Relaxed structures: GaN

In strained GaN, one Ga atom in 16 was replaced by Mg, Zn or Sn. All runs used one cell of 32 atoms, in which the atoms and the lattice normal to the strained plane relaxed.

GaN (Cmc21), under -1.2% of biaxial strain in the (11-20) plane, relaxed in PBEsol (VASP):
{"group": "Cmc2_1", "cell": {"a": 3.208, "b": 5.444, "c": 5.121}, "sites": [["Ga", "4a", 0, 0.3328, 0.5017], ["N", "4a", 0, 0.3312, 0.1233]]}

Mg substituting for Ga in GaN (Cmc21), under -1.2% of biaxial strain in the (11-20) plane, 1 in 16, spin-polarized, relaxed in PBEsol (VASP):
32
Lattice="-5.1214 5.4444 0 -5.1214 -5.4444 0 5.1214 0 6.453" pbc="T T T"
N -7.067 -1.79 0.001
Ga -5.12 -1.8 0.011
N -4.486 1.797 0.002
Ga -2.544 1.811 0.009
Ga -7.674 -0.911 1.613
N -4.564 -0.922 1.613
Mg -2.53 -0.922 1.613
N -7.067 0.932 1.613
Ga -5.116 0.902 1.613
Ga 0.006 0.93 1.613
N -1.898 1.01 1.613
N -4.502 4.526 1.613
Ga -2.547 -3.632 3.241
Ga -5.12 -1.8 3.216
Ga 0.002 -1.813 3.24
N -4.486 1.797 3.225
Ga -2.544 1.811 3.218
N 0.635 1.805 3.236
N -1.945 3.654 3.225
N -1.901 -1.847 3.304
N -1.928 -4.537 4.849
N -4.487 -0.918 4.833
Ga -2.548 -0.928 4.834
N 0.635 -0.918 4.846
Ga 2.573 -0.928 4.846
Ga -5.111 0.914 4.837
N -1.928 0.907 4.83
Ga 0.01 0.914 4.842
N 0.635 -3.64 6.443
N 3.221 -1.847 6.375
Ga -2.547 1.812 6.439
Ga 0.002 3.632 6.44

Zn substituting for Ga in GaN (Cmc21), under -1.2% of biaxial strain in the (11-20) plane, 1 in 16, spin-polarized, relaxed in PBEsol (VASP):
32
Lattice="-5.1214 5.4444 0 -5.1214 -5.4444 0 5.1214 0 6.4297" pbc="T T T"
N -7.059 -1.802 -0.001
Ga -5.115 -1.805 0.006
N -4.487 1.802 0.002
Ga -2.548 1.802 0.006
Ga -7.667 -0.912 1.607
N -4.548 -0.922 1.607
Zn -2.559 -0.923 1.607
N -7.057 0.928 1.607
Ga -5.111 0.905 1.607
Ga 0.006 0.916 1.607
N -1.908 0.968 1.607
N -4.485 4.527 1.607
Ga -2.551 -3.625 3.217
Ga -5.115 -1.805 3.209
Ga 0.002 -1.807 3.216
N -4.487 1.802 3.213
Ga -2.548 1.802 3.209
N 0.634 1.804 3.22
N -1.938 3.643 3.215
N -1.909 -1.824 3.262
N -1.928 -4.531 4.824
N -4.487 -0.917 4.82
Ga -2.551 -0.921 4.816
N 0.634 -0.917 4.825
Ga 2.57 -0.921 4.829
Ga -5.111 0.914 4.819
N -1.928 0.913 4.821
Ga 0.01 0.914 4.825
N 0.634 -3.64 6.424
N 3.212 -1.824 6.383
Ga -2.551 1.819 6.428
Ga 0.002 3.637 6.428

Sn substituting for Ga in GaN (Cmc21), under -1.2% of biaxial strain in the (11-20) plane, 1 in 16, relaxed in PBEsol (VASP):
32
Lattice="-5.1214 5.4444 0 -5.1214 -5.4444 0 5.1214 0 6.5244" pbc="T T T"
N -7.079 -1.783 0
N -4.487 1.782 0.005
Ga -7.669 -0.911 1.631
N -4.624 -0.93 1.631
Sn -2.541 -0.925 1.631
N -7.083 0.941 1.631
Ga -5.149 0.943 1.631
Ga 0.061 0.943 1.631
N -1.88 1.041 1.631
N -4.506 4.523 1.631
Ga -2.553 -3.667 3.29
Ga -5.15 -1.823 3.289
Ga 0.061 -1.817 3.282
N -4.487 1.782 3.257
Ga -2.552 1.831 3.283
N 0.634 1.801 3.279
N -1.958 3.662 3.263
N -1.876 -1.858 3.369
N -1.926 -4.529 4.908
N -4.487 -0.922 4.88
Ga -2.555 -0.905 4.914
N 0.635 -0.922 4.906
Ga 2.567 -0.905 4.872
Ga -5.11 0.91 4.888
N -1.926 0.915 4.879
Ga 0.011 0.91 4.899
N 3.245 -1.858 6.418
N 0.634 -3.643 6.508
Ga -0.028 -1.823 6.497
Ga -2.553 1.777 6.497
Ga 2.569 1.831 6.504
Ga 0.061 3.628 6.505
